Tetragonal Mg2ScSn from first principles

The starting structure is a calculated one from the Open Quantum Materials Database.

Our DFT code relaxed the cell in r2SCAN, with our DFT code's soft PAW datasets, plane waves to 500 eV, Gaussian smearing of 0.1 eV. A copy was also relaxed with PBEsol (our DFT code).

Computing times, on virtual CPUs of a shared AMD EPYC server
Method | k-points | One run
r2SCAN (our DFT code) | 8×8×8 | 22 s on 1 CPU
PBEsol (our DFT code) | 8×8×8 | 17 s on 1 CPU
rSCAN (VASP) | 8×8×8 | not given
HSE06 (our DFT code) | 7×7×7 | 45 s on 2 CPUs
One run is the wall time to compute the 4-atom cell from scratch, at fixed geometry with those k-points, plus any analysis of its bands, orbitals and charges, which differs between methods.

The plasma energy is the unscreened one, from the bands' slopes on the Fermi surface, which was sampled on a fine grid of its own, and not on the k-mesh. It is not the plasmon's energy, which is shifted by transitions between bands. Among metals that have been measured, Drude fits to optical data mostly come within 10% of such values for simple and noble metals. They are up to about 40% lower for transition metals and their compounds, and lower still for strongly correlated ones. The mean over directions is a root mean square. The resistivity is only the part that phonons cause in a perfect, ordered crystal, by the Boltzmann equation with harmonic phonons and no thermal expansion. In tests, half of 74 compounds measured 1.1 to 2 times r2SCAN's value, or 1.2 to 2.1 times PBEsol's, in part from their defects. A quarter measured more, carbides often several times as much, and a few about a third less than was computed. The mean over directions is the inverse of the mean conductivity, and is near a polycrystal's value.

The crystal is tetragonal (P4/mmm). Its primitive cell in extended XYZ format, in Å:
4
Lattice="4.3561 0 0 0 4.3561 0 0 0 4.5685" pbc="T T T"
Mg 0 2.178 2.284
Mg 2.178 0 2.284
Sc 0 0 0
Sn 2.178 2.178 0

Method | Formation energy (eV/atom) | Volume per atom (Å³) | Resistivity from phonons at 300 K (mean over directions), in μΩ cm | Drude plasma energy (mean over directions), in eV
r2SCAN | −0.413 | 21.67 | 10.1 | 4.61
PBEsol | −0.419 | 21.24 | 10.2 | 4.51

It has no band gap in r2SCAN, and the states at the Fermi level are mainly Sc d. It has none in HSE06 either.

At 0 K, r2SCAN finds no imaginary vibration in a supercell of 108 atoms.